Relaxed structures: InGaAl2Sb4

A uniaxial stress strained InGaAl2Sb4 along [110]. Positive strain is tensile. The atoms and the rest of the lattice relaxed, so that the only stress is the imposed one.

InGaAl2Sb4 (P-4m2), -2% uniaxial strain along [110], relaxed in PBE (VASP):
{"group": "C222", "cell": {"a": 6.201, "b": 6.369, "c": 12.724}, "sites": [["Al", "4i", 0, 0, 0.2423], ["Ga", "2b", 0, 0.5, 0], ["In", "2c", 0, 0.5, 0.5], ["Sb", "4k", 0.25, 0.25, 0.3623], ["Sb", "4k", 0.25, 0.25, 0.8789]]}

InGaAl2Sb4 (P-4m2), -1% uniaxial strain along [110], relaxed in PBE (VASP):
{"group": "C222", "cell": {"a": 6.264, "b": 6.348, "c": 12.681}, "sites": [["Al", "4i", 0, 0, 0.2423], ["Ga", "2b", 0, 0.5, 0], ["In", "2c", 0, 0.5, 0.5], ["Sb", "4k", 0.25, 0.25, 0.3623], ["Sb", "4k", 0.25, 0.25, 0.8789]]}

InGaAl2Sb4 (P-4m2), +1% uniaxial strain along [110], relaxed in PBE (VASP):
{"group": "C222", "cell": {"a": 6.308, "b": 6.391, "c": 12.599}, "sites": [["Al", "4i", 0, 0, 0.2423], ["Ga", "2b", 0, 0.5, 0], ["In", "2c", 0, 0.5, 0.5], ["Sb", "4k", 0.25, 0.25, 0.1212], ["Sb", "4k", 0.25, 0.25, 0.6378]]}

InGaAl2Sb4 (P-4m2), +2% uniaxial strain along [110], relaxed in PBE (VASP):
{"group": "C222", "cell": {"a": 6.289, "b": 6.454, "c": 12.56}, "sites": [["Al", "4i", 0, 0, 0.2423], ["Ga", "2b", 0, 0.5, 0], ["In", "2c", 0, 0.5, 0.5], ["Sb", "4k", 0.25, 0.25, 0.1213], ["Sb", "4k", 0.25, 0.25, 0.6378]]}

InGaAl2Sb4 (P-4m2), +2% uniaxial strain along [110], other dimensions held, relaxed in PBE (VASP):
{"group": "C222", "cell": {"a": 6.328, "b": 6.454, "c": 12.639}, "sites": [["Al", "4i", 0, 0, 0.2423], ["Ga", "2b", 0, 0.5, 0], ["In", "2c", 0, 0.5, 0.5], ["Sb", "4k", 0.25, 0.25, 0.1213], ["Sb", "4k", 0.25, 0.25, 0.6377]]}
